Relaxed structures: Ta3Ru

In Ta3Ru, one Ru atom in 8 was replaced by Fe or Ag. All runs used one cell of 32 atoms, in which the atoms and the lattice relaxed.

Ta3Ru (Fm-3m), relaxed in r2SCAN+rVV10:
{"group": "Fm-3m", "cell": {"a": 6.41}, "sites": [["Ru", "4b", 0, 0, 0.5], ["Ta", "4a", 0, 0, 0], ["Ta", "8c", 0.25, 0.25, 0.25]]}

Ta3Ru (Fm-3m), relaxed in HSE06:
{"group": "Fm-3m", "cell": {"a": 6.419}, "sites": [["Ru", "4b", 0, 0, 0.5], ["Ta", "4a", 0, 0, 0], ["Ta", "8c", 0.25, 0.25, 0.25]]}

Fe substituting for Ru in Ta3Ru (Fm-3m), 1 in 8, relaxed in r2SCAN:
{"group": "Fm-3m", "cell": {"a": 12.835}, "sites": [["Fe", "4b", 0, 0, 0.5], ["Ru", "4a", 0, 0, 0], ["Ru", "24d", 0, 0.25, 0.25], ["Ta", "8c", 0.25, 0.25, 0.25], ["Ta", "24e", 0, 0, 0.2505], ["Ta", "32f", 0.1241, 0.1241, 0.3759], ["Ta", "32f", 0.1251, 0.1251, 0.1251]]}

Fe substituting for Ru in Ta3Ru (Fm-3m), 1 in 8, relaxed in PBEsol:
{"group": "Fm-3m", "cell": {"a": 12.761}, "sites": [["Fe", "4b", 0, 0, 0.5], ["Ru", "4a", 0, 0, 0], ["Ru", "24d", 0, 0.25, 0.25], ["Ta", "8c", 0.25, 0.25, 0.25], ["Ta", "24e", 0, 0, 0.2505], ["Ta", "32f", 0.1242, 0.1242, 0.3758], ["Ta", "32f", 0.1251, 0.1251, 0.1251]]}

Fe substituting for Ru in Ta3Ru (Fm-3m), 1 in 8, relaxed in r2SCAN+rVV10:
{"group": "Fm-3m", "cell": {"a": 12.797}, "sites": [["Fe", "4b", 0, 0, 0.5], ["Ru", "4a", 0, 0, 0], ["Ru", "24d", 0, 0.25, 0.25], ["Ta", "8c", 0.25, 0.25, 0.25], ["Ta", "24e", 0, 0, 0.2505], ["Ta", "32f", 0.1241, 0.1241, 0.3759], ["Ta", "32f", 0.1251, 0.1251, 0.1251]]}

Fe substituting for Ru in Ta3Ru (Fm-3m), 1 in 8, relaxed in HSE06:
{"group": "Fm-3m", "cell": {"a": 12.818}, "sites": [["Fe", "4b", 0, 0, 0.5], ["Ru", "4a", 0, 0, 0], ["Ru", "24d", 0, 0.25, 0.25], ["Ta", "8c", 0.25, 0.25, 0.25], ["Ta", "24e", 0, 0, 0.2504], ["Ta", "32f", 0.124, 0.124, 0.376], ["Ta", "32f", 0.1251, 0.1251, 0.1251]]}

Ag substituting for Ru in Ta3Ru (Fm-3m), 1 in 8, relaxed in r2SCAN:
{"group": "Fm-3m", "cell": {"a": 12.889}, "sites": [["Ag", "4b", 0, 0, 0.5], ["Ru", "4a", 0, 0, 0], ["Ru", "24d", 0, 0.25, 0.25], ["Ta", "8c", 0.25, 0.25, 0.25], ["Ta", "24e", 0, 0, 0.251], ["Ta", "32f", 0.1248, 0.1248, 0.1248], ["Ta", "32f", 0.1274, 0.1274, 0.3726]]}

Ag substituting for Ru in Ta3Ru (Fm-3m), 1 in 8, relaxed in PBEsol:
{"group": "Fm-3m", "cell": {"a": 12.814}, "sites": [["Ag", "4b", 0, 0, 0.5], ["Ru", "4a", 0, 0, 0], ["Ru", "24d", 0, 0.25, 0.25], ["Ta", "8c", 0.25, 0.25, 0.25], ["Ta", "24e", 0, 0, 0.2509], ["Ta", "32f", 0.1248, 0.1248, 0.1248], ["Ta", "32f", 0.1273, 0.1273, 0.3727]]}

Ag substituting for Ru in Ta3Ru (Fm-3m), 1 in 8, relaxed in r2SCAN+rVV10:
{"group": "Fm-3m", "cell": {"a": 12.851}, "sites": [["Ag", "4b", 0, 0, 0.5], ["Ru", "4a", 0, 0, 0], ["Ru", "24d", 0, 0.25, 0.25], ["Ta", "8c", 0.25, 0.25, 0.25], ["Ta", "24e", 0, 0, 0.251], ["Ta", "32f", 0.1248, 0.1248, 0.1248], ["Ta", "32f", 0.1274, 0.1274, 0.3726]]}

Ag substituting for Ru in Ta3Ru (Fm-3m), 1 in 8, relaxed in HSE06:
{"group": "Fm-3m", "cell": {"a": 12.872}, "sites": [["Ag", "4b", 0, 0, 0.5], ["Ru", "4a", 0, 0, 0], ["Ru", "24d", 0, 0.25, 0.25], ["Ta", "8c", 0.25, 0.25, 0.25], ["Ta", "24e", 0, 0, 0.2514], ["Ta", "32f", 0.1247, 0.1247, 0.1247], ["Ta", "32f", 0.128, 0.128, 0.372]]}
